Crystal record: AuIn2Sb2 (P-1)

The starting structure is that of AuSn4 (Aea2), with Sn replaced by equal parts of In and Sb in one ordered arrangement.

How was it computed?
PBEsol: plane-wave DFT (VASP), gave the structure
PET-OMAD-S: machine-learned potential, relaxed for itself

Computing times, on virtual CPUs of a shared server
Method | k-points | One run
PBEsol (VASP) | 5×5×5 | 3.2 min on 2 CPUs
r2SCAN+D3(BJ) (VASP) | 5×5×5 | 14 min on 2 CPUs
PET-OMAD-S | n/a | under 1 s on 1 CPU
One run is the wall time to compute the 10-atom cell from scratch, at fixed geometry with those k-points, plus any analysis of its bands, orbitals and charges, which differs between methods.

The density of states is a broadened average over interpolated bands, and can be 20% or more from the value at the Fermi level itself. The k-mesh alone can make changes of about 3% in the density of states, so its trend here is hardly resolved.

Where are the atoms?
The crystal is triclinic (P-1). Its primitive cell in extended XYZ format, in Å:
10
Lattice="-6.4987 0.0093 -0.0666 0.0093 -6.5548 -0.0408 3.1927 0.0315 5.8015" pbc="T T T"
In -1.123 -3.742 4.303
In 2.15 -2.706 4.355
In -5.425 -2.766 1.543
In -2.199 -3.811 1.557
Sb 1.007 -5.874 4.328
Sb -2.226 -0.558 4.295
Sb -1.056 -0.643 1.585
Sb -4.322 -5.95 1.552
Au 0.001 -4.927 0.073
Au -3.243 -1.622 0.039

What does the calculation predict?
Method | Formation energy (eV/atom) | Volume per atom (Å³) | Bulk modulus (GPa) | Density of states at E_F (states/eV per atom)
PBEsol | −0.059 | 24.57 | n/a | 0.39
PET-OMAD-S | −0.052 | 24.61 | 57 | n/a

It has no band gap in PBEsol.

What is known of its stability?
At 0 K, PET-OMAD-S finds no imaginary vibration in a supercell of 80 atoms.